Relaxed structures from a DFT study of Na on Si's site in SiC (F-43m)

They can include metastable forms and reference structures, such as a clean host or a free molecule. Learned potentials proposed many of the starting structures, and made any amorphous part.

A periodic cell (C36NaSi35, charge -3), relaxed in r2SCAN:
72
Lattice="0 -4.3567 8.7134 8.7134 0 4.3567 -4.3567 8.7134 0" pbc="T T T"
C -1.082 3.266 1.089
C 1.257 1.248 1.252
Si 2.182 0.036 2.178
Si 0.046 2.181 2.173
Si -2.175 4.357 2.168
Si 2.191 4.369 2.193
Si 0.001 6.545 2.18
C -1.077 1.098 3.248
C 1.095 -1.09 3.264
C 3.305 1.086 3.305
C 1.097 3.305 3.292
C -1.089 5.447 3.266
C 3.26 5.462 3.277
C 1.091 7.624 3.274
Si 0.002 0.012 4.327
Si -2.164 2.169 4.347
Si 6.537 2.186 4.318
Si 4.382 0.004 4.372
Si 2.19 2.189 4.354
Si 0.004 4.355 4.36
Si 4.347 4.387 4.358
Si -2.187 6.534 4.356
Si 2.178 6.54 4.402
C 3.271 -1.093 5.448
C 1.098 1.089 5.436
C -1.067 3.263 5.412
C -3.267 5.439 5.446
C 5.46 1.092 5.457
C 3.269 3.277 5.455
C 1.052 5.42 5.452
C 5.447 5.448 5.452
C 3.11 7.46 5.612
Si -0.038 -2.179 6.527
Si 2.176 -0.008 6.536
Si 6.544 -0.038 6.535
Si -0.004 2.169 6.527
Si 4.367 2.179 6.534
Si -2.186 4.311 6.535
Si 2.17 4.361 6.546
Si -0.008 6.523 6.546
Si 4.321 6.535 6.538
C -3.107 3.099 7.467
C 1.102 -1.103 7.619
C 5.408 -1.088 7.641
C -1.052 1.05 7.626
C 3.263 1.094 7.621
C 1.078 3.259 7.627
C 5.451 3.266 7.627
C -1.109 5.438 7.618
C 3.271 5.408 7.662
Si 6.522 -2.179 8.71
Si 0.016 -0.023 8.709
Si 4.359 0.001 8.715
Si -2.18 2.175 8.677
Si 2.179 2.181 8.723
Si 4.353 4.342 8.737
Si -0.03 4.357 8.703
Si 2.18 -2.185 8.751
C 5.401 -3.274 9.77
C 7.631 -1.058 9.757
C 3.285 -1.048 9.802
C 1.091 1.086 9.806
C 5.447 1.069 9.761
C -1.093 3.261 9.803
C 3.264 3.255 9.816
Si 4.354 -2.163 10.893
Si 6.537 0.004 10.877
Si 4.396 2.176 10.898
Si 2.173 4.395 10.894
C 7.454 -3.096 11.81
C 5.415 -1.044 11.987
Na 8.705 -4.349 13.063

A periodic cell (C36NaSi35, charge -1, atomic moments summing to 1.1 μB), relaxed in r2SCAN:
72
Lattice="0 -4.3567 8.7134 8.7134 0 4.3567 -4.3567 8.7134 0" pbc="T T T"
C -1.091 3.272 1.086
C 1.29 1.289 1.289
Si 2.205 -0.008 2.216
Si -0.013 2.212 2.205
Si -2.183 4.358 2.18
Si 2.181 4.37 2.188
Si 0.009 6.54 2.189
C 1.087 -1.091 3.27
C -1.088 1.097 3.256
C 3.294 1.093 3.297
C 1.098 3.296 3.288
C -1.09 5.448 3.267
C 3.257 5.453 3.278
C 1.092 7.626 3.276
Si -0.001 0.015 4.338
Si 6.534 2.183 4.328
Si 4.38 0 4.373
Si 2.186 2.188 4.363
Si 0.004 4.367 4.358
Si 4.346 4.371 4.358
Si -2.184 6.536 4.357
Si 2.183 6.544 4.398
C 3.266 -1.089 5.445
C 1.093 1.095 5.44
C -1.075 3.26 5.413
C -3.275 5.445 5.441
C 5.457 1.09 5.451
C 3.268 3.273 5.455
C 1.065 5.428 5.453
C 5.44 5.442 5.455
C 3.138 7.475 5.6
Si -0.034 -2.167 6.519
Si 2.178 0.002 6.528
Si 6.542 -0.034 6.534
Si -0.005 2.173 6.528
Si 4.366 2.177 6.533
Si -2.162 4.358 6.493
Si 2.17 4.355 6.546
Si -0.006 6.531 6.536
Si 4.32 6.526 6.551
C -3.069 3.059 7.427
C 1.094 -1.092 7.611
C 5.413 -1.095 7.638
C -1.065 1.057 7.62
C 3.261 1.096 7.621
C 1.071 3.261 7.626
C 5.445 3.266 7.627
C -1.112 5.439 7.613
C 3.261 5.41 7.662
Si 6.52 -2.181 8.715
Si 2.201 -2.147 8.702
Si 0.014 -0.018 8.713
Si 4.353 -0.003 8.7
Si -2.154 2.135 8.726
Si 2.17 2.18 8.714
Si 6.534 2.174 8.704
Si 4.347 4.341 8.728
Na -4.289 4.357 8.702
Si -0.024 4.356 8.704
C 5.403 -3.275 9.779
C 3.28 -1.056 9.807
C 7.625 -1.057 9.762
C 1.086 1.088 9.804
C 5.446 1.072 9.776
C -1.097 3.258 9.805
C 3.257 3.256 9.814
Si 4.357 -2.166 10.894
Si 6.531 -0.004 10.882
Si 4.338 2.143 10.865
Si 2.171 4.386 10.894
C 7.482 -3.11 11.825
C 5.421 -1.058 11.984

A periodic cell (C36NaSi35, charge +1, atomic moments summing to 2.1 μB), relaxed in r2SCAN:
72
Lattice="0 -4.3567 8.7134 8.7134 0 4.3567 -4.3567 8.7134 0" pbc="T T T"
C -1.085 3.269 1.09
C 1.289 1.284 1.286
Si 2.222 -0.013 2.217
Si -0.007 2.219 2.216
Si -2.177 4.358 2.186
Si 2.181 4.369 2.183
Si 0.001 6.529 2.179
C 1.092 -1.089 3.268
C -1.082 1.093 3.26
C 3.296 1.101 3.293
C 1.107 3.292 3.289
C -1.087 5.445 3.269
C 3.266 5.457 3.275
C 1.089 7.625 3.271
Si 0.007 0.012 4.348
Si -2.175 2.181 4.347
Si 2.138 6.5 4.35
Si 4.364 0 4.369
Na 8.712 -0.001 4.357
Si 2.188 2.185 4.368
Si 6.497 2.223 4.37
Si -0.001 4.357 4.357
Si 4.347 4.37 4.362
Si -2.17 6.536 4.357
C 3.271 -1.091 5.446
C 1.097 1.087 5.439
C -1.07 3.251 5.425
C -3.268 5.443 5.443
C 5.447 5.447 5.448
C 5.451 1.092 5.45
C 3.271 3.276 5.453
C 1.066 5.424 5.461
C 3.072 7.428 5.647
Si 4.348 -2.182 6.536
Si 0.013 -2.139 6.491
Si 2.183 0.002 6.529
Si 0.011 2.17 6.529
Si 4.354 2.185 6.539
Si 2.173 4.346 6.544
Si -2.143 4.366 6.494
Si 6.5 0.016 6.573
Si 4.37 6.496 6.579
C -3.07 3.069 7.429
C 1.095 -1.095 7.621
C 5.417 -1.098 7.636
C -1.062 1.061 7.612
C 3.265 1.091 7.62
C 1.083 3.259 7.627
C 5.447 3.267 7.625
C -1.099 5.439 7.623
C 3.256 5.419 7.651
Si 6.523 -2.18 8.71
Si 2.216 -2.145 8.699
Si 0.013 -0.009 8.714
Si 4.35 0.005 8.707
Si -2.136 2.135 8.725
Si 2.174 2.173 8.711
Si 4.358 4.345 8.721
Si -0.009 4.35 8.702
C 5.413 -3.259 9.783
C 3.281 -1.061 9.813
C 7.614 -1.068 9.77
C 1.089 1.087 9.804
C 5.453 1.075 9.772
C -1.089 3.264 9.801
C 3.265 3.262 9.807
Si 4.354 -2.166 10.894
Si 6.536 0.005 10.88
Si 4.344 2.14 10.855
Si 2.137 4.344 10.854
C 7.424 -3.067 11.782
C 5.426 -1.056 11.972

A periodic cell (C36NaSi35, charge +3, atomic moments summing to 1.1 μB), relaxed in r2SCAN:
72
Lattice="0 -4.3567 8.7134 8.7134 0 4.3567 -4.3567 8.7134 0" pbc="T T T"
C -1.101 3.268 1.085
C 0.53 0.513 1.524
Si 2.174 -0.117 2.25
Si -0.111 2.161 2.22
Si -2.184 4.354 2.194
Si -0.026 6.506 2.154
C 3.253 1.081 3.238
C 1.099 3.227 3.224
C -1.073 5.431 3.281
C 3.264 5.458 3.259
C 1.09 7.659 3.259
C 1.17 -1.153 3.442
C -1.141 1.17 3.415
Si 1.961 6.34 4.143
Si 2.187 2.17 4.348
Si -0.006 4.302 4.317
Si 0.009 0.02 4.4
Si 4.348 0.019 4.366
Si -2.214 2.227 4.417
Si 6.473 2.251 4.352
Si 4.344 4.37 4.375
Si -2.126 6.487 4.447
C 5.445 1.113 5.434
C 3.265 3.271 5.438
C 1.101 5.434 5.442
C 5.453 5.451 5.449
C 3.304 -1.088 5.473
C 1.11 1.098 5.457
C -1.049 3.276 5.45
C -3.268 5.416 5.49
C 8.237 -0.49 5.945
Si -0.004 -2.139 6.478
Si 4.404 -2.149 6.512
Si 2.208 0.03 6.515
Si 0.023 2.174 6.542
Si 4.357 2.202 6.54
Si -2.136 4.348 6.505
Si 2.206 4.35 6.54
Si 6.553 0.135 6.591
Si 4.487 6.547 6.62
C -3.013 3.004 7.396
C 1.081 -1.104 7.621
C 5.489 -1.077 7.574
C -1.049 1.047 7.611
C 3.272 1.099 7.623
C 1.096 3.278 7.626
C 5.434 3.286 7.64
C -1.083 5.432 7.61
C 3.277 5.479 7.598
Si 2.361 -2.007 8.505
Si 6.548 -2.153 8.686
Si 0 -0.015 8.719
Si 4.39 0.017 8.659
Si -2.123 2.112 8.719
Si 2.178 2.186 8.707
Si -0.003 4.349 8.702
Si 4.357 4.377 8.71
C 5.401 -3.234 9.738
C 3.266 -1.094 9.784
C 7.611 -1.064 9.778
C 1.088 1.087 9.792
C 5.433 1.058 9.786
C -1.088 3.259 9.795
C 3.263 3.287 9.808
Si 2.146 -0.028 10.847
Si 4.353 2.119 10.814
Si 2.105 4.395 10.794
Si 4.349 -2.18 10.883
Si 6.532 -0.002 10.886
C 7.357 -2.996 11.733
C 5.389 -1.041 11.963
Na 4.084 4.105 12.538

A periodic cell (C36NaSi35, charge -2, atomic moments summing to 0.5 μB), relaxed in r2SCAN:
72
Lattice="0 -4.3567 8.7134 8.7134 0 4.3567 -4.3567 8.7134 0" pbc="T T T"
C -1.079 3.266 1.091
C 1.255 1.251 1.254
Si 2.188 0.023 2.179
Si 0.038 2.184 2.182
Si -2.173 4.357 2.169
Si 0.003 6.538 2.174
C 1.099 -1.091 3.264
C -1.077 1.095 3.251
C 3.306 1.084 3.296
C 1.102 3.299 3.287
C -1.085 5.445 3.263
C 3.267 5.455 3.271
C 1.096 7.622 3.269
Si 0.007 0.01 4.33
Si -2.163 2.168 4.348
Si 6.532 2.196 4.335
Si 4.381 -0.001 4.367
Si 2.192 2.183 4.352
Si 0.005 4.353 4.355
Si 4.352 4.379 4.356
Si -2.179 6.532 4.352
Si 2.176 6.529 4.383
C 3.275 -1.096 5.443
C 1.102 1.085 5.435
C -1.063 3.26 5.409
C 3.274 3.273 5.449
C -3.261 5.436 5.441
C 1.063 5.421 5.449
C 5.45 5.446 5.448
C 5.463 1.088 5.451
C 3.108 7.453 5.617
Si -0.012 -2.168 6.512
Si 2.183 -0.009 6.53
Si 6.538 -0.027 6.544
Si -0.001 2.166 6.523
Si 4.367 2.178 6.531
Si -2.18 4.315 6.527
Si 2.175 4.354 6.541
Si -0.006 6.519 6.539
Si 4.34 6.526 6.544
C -3.113 3.101 7.462
C 1.106 -1.103 7.617
C 5.411 -1.098 7.634
C -1.053 1.052 7.623
C 3.268 1.089 7.615
C 1.082 3.255 7.621
C 5.455 3.262 7.623
C -1.106 5.434 7.615
C 3.273 5.408 7.654
Si 2.189 -2.181 8.739
Si 6.526 -2.183 8.703
Si 0.017 -0.021 8.707
Si 4.361 -0.003 8.708
Si -2.176 2.171 8.679
Si 2.182 2.175 8.714
Si 4.36 4.339 8.728
Si -0.025 4.351 8.698
C 5.409 -3.274 9.769
C 3.289 -1.052 9.8
C 7.63 -1.065 9.758
C 1.094 1.084 9.801
C 5.448 1.064 9.757
C -1.091 3.259 9.798
C 3.27 3.25 9.806
Si 4.355 -2.167 10.888
Si 2.193 0.008 10.899
Si 6.541 0.007 10.873
Si 4.394 2.167 10.887
Si 2.169 4.371 10.874
C 7.447 -3.085 11.791
C 5.425 -1.054 11.976
Na 8.698 -4.344 13.06

A periodic cell (C36NaSi35, atomic moments summing to 1.6 μB), relaxed in r2SCAN:
72
Lattice="0 -4.3567 8.7134 8.7134 0 4.3567 -4.3567 8.7134 0" pbc="T T T"
C -1.088 3.269 1.092
C 1.276 1.268 1.27
Si 2.21 -0.004 2.204
Si 0.001 2.204 2.199
Si -2.178 4.357 2.183
Si 2.182 4.362 2.181
Si 0.002 6.53 2.178
C 1.096 -1.089 3.269
C -1.087 1.1 3.258
C 3.299 1.093 3.295
C 1.102 3.293 3.288
C -1.088 5.446 3.268
C 3.26 5.452 3.271
C 1.088 7.622 3.268
Si 0.006 0.016 4.34
Si 4.373 0 4.371
Na 8.705 0.001 4.36
Si -2.176 2.18 4.353
Si 2.189 2.185 4.36
Si 6.512 2.208 4.361
Si 0.001 4.358 4.354
Si 4.345 4.374 4.363
Si -2.173 6.536 4.357
Si 2.155 6.515 4.358
C 3.272 -1.09 5.445
C 1.098 1.09 5.438
C -1.069 3.258 5.417
C -3.266 5.444 5.442
C 5.451 1.094 5.455
C 3.269 3.275 5.453
C 1.07 5.43 5.455
C 5.447 5.444 5.453
C 3.09 7.443 5.632
Si 0.004 -2.153 6.505
Si 4.353 -2.179 6.536
Si 2.183 0.002 6.529
Si 0.002 2.171 6.527
Si 4.357 2.185 6.539
Si -2.161 4.353 6.507
Si 2.175 4.354 6.542
Si 6.514 0.003 6.561
Si 4.362 6.511 6.566
C -3.089 3.085 7.449
C 1.101 -1.096 7.616
C 5.416 -1.095 7.641
C -1.062 1.06 7.62
C 3.264 1.092 7.621
C 1.081 3.261 7.623
C 5.447 3.268 7.628
C -1.098 5.441 7.614
C 3.263 5.419 7.654
Si 2.206 -2.159 8.706
Si 6.527 -2.178 8.713
Si 0.015 -0.017 8.713
Si 4.351 0.005 8.709
Si -2.154 2.149 8.718
Si 2.173 2.174 8.711
Si -0.018 4.35 8.699
Si 4.357 4.343 8.729
C 5.412 -3.267 9.778
C 3.285 -1.06 9.808
C 7.622 -1.062 9.769
C 1.089 1.084 9.802
C 5.45 1.078 9.781
C -1.088 3.259 9.803
C 3.26 3.257 9.807
Si 4.357 -2.169 10.893
Si 6.536 0.004 10.885
Si 4.349 2.153 10.873
Si 2.15 4.353 10.867
C 7.44 -3.083 11.795
C 5.423 -1.057 11.98

A periodic cell (C36NaSi35, charge +2, atomic moments summing to 0.5 μB), relaxed in r2SCAN:
72
Lattice="0 -4.3567 8.7134 8.7134 0 4.3567 -4.3567 8.7134 0" pbc="T T T"
C -1.09 3.269 1.091
C 1.285 1.285 1.289
Si 2.223 -0.013 2.216
Si -0.012 2.21 2.213
Si -2.181 4.355 2.189
Si 2.175 4.361 2.18
Si -0.004 6.521 2.177
C 1.101 -1.09 3.27
C -1.091 1.095 3.264
C 3.298 1.094 3.295
C 1.104 3.282 3.287
C -1.088 5.44 3.269
C 3.261 5.448 3.267
C 1.085 7.619 3.265
Si 0.018 0.015 4.342
Si 2.148 6.501 4.339
Si 4.368 -0.003 4.37
Si 2.189 2.18 4.368
Si 6.497 2.219 4.385
Si -0.006 4.352 4.354
Si 4.343 4.371 4.378
Si -2.162 6.535 4.357
C 3.275 -1.091 5.447
C 1.099 1.084 5.442
C -1.069 3.249 5.42
C -3.262 5.445 5.445
C 5.445 1.095 5.455
C 3.266 3.273 5.456
C 1.077 5.431 5.456
C 5.448 5.445 5.453
C 3.076 7.433 5.641
Si 0.028 -2.139 6.493
Si 2.189 0.002 6.528
Si 0.01 2.167 6.527
Si 4.35 2.186 6.547
Si -2.147 4.361 6.504
Si 2.178 4.35 6.543
Si 0.002 6.534 6.53
Si 6.506 0.021 6.57
Si 4.385 6.504 6.574
C -3.082 3.071 7.434
C 1.098 -1.093 7.621
C 5.417 -1.097 7.642
C -1.067 1.064 7.615
C 3.266 1.089 7.626
C 1.086 3.26 7.622
C 5.445 3.268 7.629
C -1.088 5.445 7.623
C 3.263 5.427 7.648
Na -0.008 -4.325 8.694
Si 6.533 -2.178 8.706
Si 2.218 -2.145 8.701
Si 0.01 -0.01 8.714
Si 4.351 0.003 8.713
Si -2.146 2.139 8.728
Si 2.17 2.168 8.708
Si 6.532 2.179 8.711
Si -0.009 4.336 8.699
Si 4.365 4.342 8.726
C 5.42 -3.249 9.782
C 3.283 -1.061 9.812
C 7.608 -1.06 9.768
C 1.087 1.084 9.802
C 5.449 1.079 9.779
C -1.087 3.263 9.799
C 3.262 3.258 9.801
Si 4.352 -2.17 10.899
Si 6.536 0.008 10.886
Si 4.34 2.14 10.864
Si 2.144 4.322 10.858
C 7.39 -3.038 11.749
C 5.417 -1.052 11.967

A periodic cell (C72NaSi71, charge -1, atomic moments summing to 1.1 μB), relaxed in r2SCAN:
144
Lattice="-8.7134 -6.535 6.535 -8.7134 -6.535 -6.535 8.7134 -6.535 6.535" pbc="T T T"
Si -6.511 -6.543 -4.32
C -7.627 -7.629 -3.263
C -5.422 -5.439 -3.24
Si -10.894 -8.719 -2.182
Si -6.54 -8.714 -2.177
Si -4.348 -6.536 -2.165
C -11.986 -9.803 -1.088
C -7.622 -9.809 -1.085
C -3.293 -9.773 -1.091
C -9.8 -7.628 -1.092
C -5.457 -7.616 -1.087
C -3.261 -5.448 -1.084
Si -10.898 -10.893 -0.002
Si -6.528 -10.895 -0.002
Si -2.177 -10.892 -0.034
Si -8.715 -8.718 -0.003
Si -4.365 -8.704 -0.005
Si -0.001 -8.716 -0.002
Si -6.546 -6.534 -0.002
Si -2.169 -6.534 -0.001
Si -4.364 -4.364 0.002
Si -0.002 -4.352 -0.001
Si -2.177 -2.176 0.031
C -11.99 -11.98 1.088
C -7.622 -11.988 1.081
C -3.259 -11.982 1.086
C -9.808 -9.806 1.085
C -5.442 -9.804 1.086
C -1.092 -9.799 1.086
C -7.63 -7.628 1.087
C -3.262 -7.621 1.081
C 1.084 -7.623 1.092
C -5.457 -5.452 1.084
C -1.088 -5.444 1.092
C -3.293 -3.295 1.087
C 1.087 -3.273 1.094
C -1.22 -1.242 1.24
C 1.291 -11.777 1.291
Si -10.899 -13.07 2.175
Si -6.528 -13.07 2.173
Si -2.176 -13.101 2.175
Si -13.067 -10.884 2.184
Si -8.717 -10.906 2.161
Si -4.346 -10.899 2.169
Si -0.013 -10.861 2.206
Si -10.891 -8.708 2.179
Si -6.534 -8.721 2.168
Si -2.178 -8.714 2.172
Si 2.179 -8.703 2.184
Si -4.348 -6.533 2.161
Si -0.002 -6.533 2.182
Si -2.181 -4.353 2.183
Si 2.174 -4.358 2.179
Si -0.032 -2.19 2.189
C -7.625 -9.831 3.238
C -5.423 -7.63 3.237
C -11.986 -14.156 3.265
C -7.622 -14.154 3.259
C -3.293 -14.158 3.294
C -9.808 -11.983 3.262
C -5.442 -11.982 3.264
C -1.092 -11.982 3.267
C -11.977 -9.799 3.269
C -3.263 -9.804 3.263
C 1.089 -9.773 3.294
C -9.805 -7.622 3.265
C -1.095 -7.62 3.27
C 3.271 -7.621 3.269
C 1.091 -5.45 3.273
C -3.273 -5.448 3.267
C -1.085 -3.303 3.303
C 3.262 -3.266 3.266
Si -10.894 -15.25 4.349
Si -8.715 -13.071 4.35
Si -6.534 -10.9 4.348
Si -8.726 -8.743 4.326
Si -4.354 -8.72 4.348
Si -6.512 -6.526 4.317
Si -6.54 -15.245 4.354
Si -4.364 -13.073 4.364
Si -0.002 -13.069 4.351
Si -10.891 -10.889 4.36
Si -2.178 -10.896 4.353
Si 2.179 -10.883 4.364
Si -0.004 -8.697 4.37
Si 4.367 -8.705 4.363
Si -2.185 -6.534 4.357
Si 2.185 -6.533 4.359
Si -4.359 -4.352 4.352
Si -0.002 -4.371 4.371
Si 4.36 -4.353 4.352
C -7.422 -7.827 5.242
C -7.626 -16.331 5.438
C -9.801 -14.159 5.44
C -7.63 -11.98 5.44
C -3.26 -11.987 5.447
C 1.083 -11.976 5.444
C -9.806 -9.804 5.446
C -5.422 -9.832 5.438
C -1.095 -9.797 5.447
C 3.271 -9.799 5.446
C -3.277 -7.624 5.444
C 5.454 -7.622 5.446
C -5.451 -5.443 5.442
C 3.273 -5.445 5.445
C -5.456 -14.155 5.451
C 1.091 -7.616 5.452
C -1.094 -5.455 5.454
Si -6.511 -17.387 6.525
Si -4.347 -15.232 6.532
Si -6.545 -13.069 6.533
Si -2.169 -13.07 6.534
Si -4.347 -10.907 6.535
Si -0.002 -10.886 6.535
Si -6.511 -8.752 6.542
Si -2.185 -8.711 6.534
Si 2.185 -8.709 6.534
Na -8.635 -6.534 6.533
Si -4.366 -6.535 6.533
Si -0.001 -6.534 6.534
Si 4.372 -6.534 6.534
C -5.422 -16.307 7.629
C -3.261 -14.152 7.621
C -5.456 -11.983 7.616
C -1.087 -11.976 7.624
C -3.272 -9.801 7.62
C 1.091 -9.795 7.617
C -5.451 -7.626 7.625
C -1.094 -7.614 7.612
C 3.273 -7.623 7.623
Si -4.365 -13.066 8.704
Si -0.002 -13.07 8.716
Si -2.181 -10.885 8.714
Si 2.173 -10.889 8.709
Si -4.359 -8.716 8.715
Si -0.002 -8.697 8.696
Si 4.36 -8.716 8.715
C -3.293 -11.981 9.773
C 1.086 -11.975 9.795
C -1.085 -9.765 9.764
C 3.261 -9.802 9.801
Si -2.177 -13.037 10.892
Si -0.032 -10.879 10.878
C -1.221 -11.827 11.826

A periodic cell (C72NaSi71, charge -2, atomic moments summing to 0.5 μB), relaxed in r2SCAN:
144
Lattice="-8.7134 -6.535 6.535 -8.7134 -6.535 -6.535 8.7134 -6.535 6.535" pbc="T T T"
Si -6.543 -6.501 -4.362
C -7.628 -7.621 -3.273
C -5.418 -5.448 -3.237
Si -10.894 -8.72 -2.18
Si -6.547 -8.704 -2.189
Si -8.713 -6.535 -2.192
Si -4.349 -6.53 -2.168
C -11.983 -9.804 -1.087
C -7.621 -9.806 -1.087
C -3.293 -9.774 -1.095
C -9.797 -7.629 -1.09
C -5.456 -7.618 -1.088
C -3.257 -5.45 -1.081
Si -10.9 -10.895 0.001
Si -6.531 -10.892 -0.001
Si -2.207 -10.861 0.016
Si -8.714 -8.718 0
Si -4.369 -8.698 0.001
Si 0.001 -8.72 0.001
Si -6.547 -6.537 0.001
Si -2.166 -6.533 0
Si -4.366 -4.371 0.004
Si 0 -4.344 0.001
Si -2.177 -2.187 0.042
C -11.986 -11.981 1.091
C -7.621 -11.991 1.079
C -3.266 -11.984 1.094
C -9.805 -9.81 1.086
C -5.442 -9.804 1.087
C -1.087 -9.799 1.095
C -7.629 -7.63 1.092
C -3.255 -7.622 1.079
C 1.084 -7.626 1.095
C -5.457 -5.458 1.086
C -1.085 -5.446 1.094
C -3.302 -3.306 1.088
C 1.085 -3.264 1.087
C 1.239 -11.811 1.241
C -1.252 -1.24 1.239
Si -10.898 -13.069 2.177
Si -6.526 -13.07 2.175
Si -2.177 -13.112 2.185
Si -13.073 -10.887 2.185
Si -8.71 -10.906 2.165
Si -4.351 -10.896 2.179
Si 0.034 -10.89 2.187
Si -10.886 -8.714 2.181
Si -6.533 -8.72 2.183
Si -2.174 -8.714 2.179
Si 2.181 -8.718 2.185
Si -8.712 -6.536 2.187
Si -4.346 -6.54 2.166
Si -0.002 -6.534 2.183
Si -2.181 -4.355 2.185
Si 2.167 -4.347 2.169
Si -0.04 -2.172 2.171
C -7.63 -9.84 3.232
C -5.411 -7.624 3.232
C -11.985 -14.158 3.266
C -7.617 -14.156 3.263
C -3.301 -14.159 3.305
C -9.805 -11.985 3.263
C -5.442 -11.984 3.268
C -1.089 -11.982 3.267
C -11.974 -9.802 3.271
C -3.261 -9.806 3.266
C 1.082 -9.766 3.304
C -9.799 -7.629 3.266
C -1.093 -7.62 3.275
C 3.271 -7.623 3.27
C -3.271 -5.449 3.269
C 1.092 -5.448 3.272
C -1.083 -3.3 3.299
C 3.259 -3.264 3.264
Si -8.697 -17.396 4.327
Si 4.349 -4.349 4.349
Si -10.893 -15.24 4.351
Si -6.533 -15.25 4.363
Si -8.71 -13.068 4.352
Si -4.365 -13.074 4.371
Si -10.883 -10.886 4.366
Si -6.532 -10.89 4.352
Si -2.17 -10.901 4.351
Si 2.18 -10.886 4.354
Si -8.676 -8.722 4.358
Si -4.36 -8.72 4.352
Si 0.002 -8.7 4.372
Si 4.362 -8.715 4.361
Si -6.528 -6.575 4.357
Si -2.187 -6.535 4.361
Si 2.183 -6.534 4.357
Si -4.365 -4.364 4.365
Si -0.005 -4.368 4.368
C -10.011 -18.302 5.235
C -7.474 -7.776 5.281
C -7.618 -16.334 5.448
C -9.796 -14.159 5.441
C -7.627 -11.981 5.443
C 1.086 -11.978 5.445
C -9.802 -9.803 5.447
C -5.417 -9.835 5.447
C 3.27 -9.803 5.448
C -3.273 -7.626 5.447
C 5.447 -7.63 5.449
C -5.449 -5.447 5.447
C 3.272 -5.444 5.444
C -5.455 -14.155 5.459
C -3.256 -11.99 5.45
C -1.093 -9.798 5.45
C 1.093 -7.614 5.456
C -1.092 -5.456 5.456
Na -8.746 -19.57 6.502
Si -4.344 -15.236 6.54
Si -6.546 -13.07 6.537
Si -2.165 -13.071 6.533
Si -4.349 -10.903 6.529
Si 0.002 -10.887 6.533
Si -6.543 -8.709 6.498
Si -2.186 -8.712 6.534
Si 2.187 -8.71 6.535
Si -4.374 -6.536 6.537
Si 0 -6.535 6.536
Si 4.368 -6.535 6.534
Si -6.526 -17.424 6.572
C -5.41 -16.301 7.624
C -3.253 -14.149 7.623
C -5.454 -11.982 7.619
C -1.083 -11.976 7.625
C -3.272 -9.802 7.623
C 1.095 -9.798 7.621
C -5.454 -7.623 7.623
C -1.092 -7.619 7.619
C 3.276 -7.625 7.624
Si -4.368 -13.071 8.7
Si -2.18 -10.885 8.706
Si 2.179 -10.898 8.716
Si -4.37 -8.706 8.705
Si 0.005 -8.698 8.698
Si 4.363 -8.721 8.721
C -3.292 -11.975 9.776
C 1.095 -11.984 9.802
C -1.088 -9.774 9.774
C 3.263 -9.806 9.806
Si -2.206 -13.086 10.863
